Relaxed structures: BaBeSiO4

In BaBeSiO4, every Si atom was replaced by Ge or Sn. Each began in the structure of BaBeSiO4, and the atoms and the lattice relaxed within its symmetry.

BaBeSiO4 (Cm), relaxed in r2SCAN:
{"group": "Cm", "cell": {"a": 8.803, "b": 5.241, "c": 5.024, "beta": 124.39}, "sites": [["Ba", "2a", 0.4951, 0.5, 0.994], ["Be", "2a", 0.2662, 0, 0.7633], ["O", "2a", 0.3382, 0, 0.1396], ["O", "2a", 0.4471, 0, 0.7535], ["O", "4b", 0.1408, 0.2491, 0.5817], ["Si", "2a", 0.0149, 0.5, 0.5122]]}

BaBeSiO4 (Cm), relaxed in PBEsol:
{"group": "Cm", "cell": {"a": 8.757, "b": 5.236, "c": 4.992, "beta": 124.32}, "sites": [["Ba", "2a", 0.4931, 0.5, 0.9931], ["Be", "2a", 0.2666, 0, 0.7638], ["O", "2a", 0.3333, 0, 0.1393], ["O", "2a", 0.4522, 0, 0.7646], ["O", "4b", 0.1414, 0.2485, 0.5765], ["Si", "2a", 0.0149, 0.5, 0.5123]]}

BaBeGeO4 (Cm), unstable to distortion according to a learned potential, relaxed in PBEsol:
{"group": "Cm", "cell": {"a": 8.871, "b": 5.385, "c": 5.057, "beta": 124.2}, "sites": [["Ba", "2a", 0.488, 0.5, 0.9941], ["Be", "2a", 0.2674, 0, 0.765], ["Ge", "2a", 0.0137, 0.5, 0.5127], ["O", "2a", 0.3145, 0, 0.1248], ["O", "2a", 0.4631, 0, 0.8025], ["O", "4b", 0.1482, 0.2413, 0.5635]]}

BaBeSnO4 (Cm), unstable to distortion according to a learned potential, relaxed in PBEsol:
{"group": "Cm", "cell": {"a": 9.162, "b": 5.586, "c": 5.251, "beta": 124.95}, "sites": [["Ba", "2a", 0.4884, 0.5, 0.0055], ["Be", "2a", 0.2671, 0, 0.7636], ["O", "2a", 0.2906, 0, 0.0947], ["O", "2a", 0.4688, 0, 0.8403], ["O", "4b", 0.1593, 0.2331, 0.5545], ["Sn", "2a", 0.0097, 0.5, 0.513]]}

BaBeGeO4 (Cm), held on the lattice of BaBeSiO4, relaxed in r2SCAN:
{"group": "Cm", "cell": {"a": 8.804, "b": 5.241, "c": 5.024, "beta": 124.39}, "sites": [["Ba", "2a", 0.4853, 0.5, 0.9914], ["Be", "2a", 0.2674, 0, 0.7652], ["Ge", "2a", 0.0127, 0.5, 0.513], ["O", "2a", 0.3144, 0, 0.1249], ["O", "2a", 0.4651, 0, 0.8055], ["O", "4b", 0.1491, 0.2414, 0.563]]}

BaBeGeO4 (Cm), held on the lattice of BaBeSiO4, relaxed in PBEsol:
{"group": "Cm", "cell": {"a": 8.757, "b": 5.236, "c": 4.992, "beta": 124.32}, "sites": [["Ba", "2a", 0.4834, 0.5, 0.9912], ["Be", "2a", 0.2679, 0, 0.7659], ["Ge", "2a", 0.0125, 0.5, 0.5134], ["O", "2a", 0.3103, 0, 0.124], ["O", "2a", 0.4688, 0, 0.8148], ["O", "4b", 0.1501, 0.2413, 0.5584]]}
